C4H10N2Se4 (P21/c)

C4H10N2Se4 was derived from C4H10N2O4 (P21/c) by replacing O by Se.

We optimised the atoms and lattice with plane-wave r2SCAN+D3(BJ) in our DFT code, keeping the symmetry. For comparison we relaxed it with the hybrid HSE06+D3(BJ) (our DFT code) and rVV10 (our DFT code).

Computing times, on virtual CPUs of a shared AMD EPYC server
Method | k-points | One run
r2SCAN+D3(BJ) (our DFT code) | 8×4×3 | 3.5 min on 2 CPUs
r2SCAN+D3(BJ) (VASP) | 8×4×3 | not given
rVV10 (our DFT code) | 8×4×3 | 1.8 min on 2 CPUs
TASK (VASP) | 8×4×3 | not given
r2SCAN (our DFT code) | 8×4×3 | 72 s on 2 CPUs
sX-LDA (VASP) | 4×2×2 | not given
HSE06+D3(BJ) (our DFT code) | 8×4×3 | 90 s on 12 CPUs
One run is the wall time to compute the 40-atom cell from scratch, at fixed geometry with those k-points, plus any analysis of its bands, orbitals and charges, which differs between methods.

An atom moved by 1.0 Å as the cell relaxed, so its bonds may not be those that it was built with. The cell's proportions changed by 32% as it relaxed. The formation energy's elemental references include diamond-cubic C. HSE06+D3(BJ) (our DFT code): In tests on layered crystals, this functional made a layer's own lattice about 1% too small, and put the layers about 3% too close. HSE06+D3(BJ) tends to make a metal's bands too wide and its moments too large, so a GGA is often nearer to measurement. The density of states is a broadened average over interpolated bands, and can be 20% or more from the value at the Fermi level itself.

data_C4H10N2Se4
_symmetry_space_group_name_H-M 'P21/c'
_symmetry_Int_Tables_number 14
_cell_length_a 3.525
_cell_length_b 10.176
_cell_length_c 13.374
_cell_angle_alpha 90
_cell_angle_beta 92.69
_cell_angle_gamma 90
loop_
_atom_site_label
_atom_site_fract_x
_atom_site_fract_y
_atom_site_fract_z
H1 0.2859 0.5737 0.0993
H2 0.3242 0.4779 0.2057
H3 0.6255 0.459 0.1152
H4 0.3565 0.1002 0.3169
H5 0.0054 0.0485 0.1086
C1 0.0207 0.3438 0.4238
C2 0.0031 0.4766 0.4516
N1 0.5302 0.0273 0.3485
Se1 0.0207 0.3007 0.2881
Se2 0.0467 0.2908 0.0188

Formation energy (eV/atom): r2SCAN+D3(BJ) gives −0.052, HSE06+D3(BJ) gives −0.026, rVV10 gives −0.042
Volume per atom (Å³): r2SCAN+D3(BJ) gives 11.98, HSE06+D3(BJ) gives 11.66, rVV10 gives 12.27
Density of states within 0.4 eV of E_F (states/eV per atom): r2SCAN+D3(BJ) gives 0.12, HSE06+D3(BJ) gives 0.08, rVV10 gives 0.14

It has no band gap in r2SCAN+D3(BJ), and the states at the Fermi level are mainly Se p. It has none in HSE06+D3(BJ) either.